Relaxed structures: CdAs2O6

Biaxial strain was applied to CdAs2O6 in the (0001) plane. Positive strain is tensile. The atoms and the rest of the lattice relaxed, so that the only stress is the imposed one.

CdAs2O6 (P-31m), +1% biaxial strain in the (0001) plane, relaxed in PBEsol (VASP):
{"group": "P-31m", "cell": {"a": 4.929, "c": 4.846}, "sites": [["As", "2d", "1/3", "2/3", 0.5], ["Cd", "1a", 0, 0, 0], ["O", "6k", 0, 0.3768, 0.7129]]}

CdAs2O6 (P-31m), +2% biaxial strain in the (0001) plane, relaxed in PBEsol (VASP):
{"group": "P-31m", "cell": {"a": 4.978, "c": 4.805}, "sites": [["As", "2d", "1/3", "2/3", 0.5], ["Cd", "1a", 0, 0, 0], ["O", "6k", 0, 0.3777, 0.7139]]}

CdAs2O6 (P-31m), +3% biaxial strain in the (0001) plane, relaxed in PBEsol (VASP):
{"group": "P-31m", "cell": {"a": 5.027, "c": 4.766}, "sites": [["As", "2d", "1/3", "2/3", 0.5], ["Cd", "1a", 0, 0, 0], ["O", "6k", 0, 0.3785, 0.7148]]}

CdAs2O6 (P-31m), +3% biaxial strain in the (0001) plane, other dimensions held, relaxed in PBEsol (VASP):
{"group": "P-31m", "cell": {"a": 5.027, "c": 4.889}, "sites": [["As", "2d", "1/3", "2/3", 0.5], ["Cd", "1a", 0, 0, 0], ["O", "6k", 0, 0.3783, 0.7106]]}
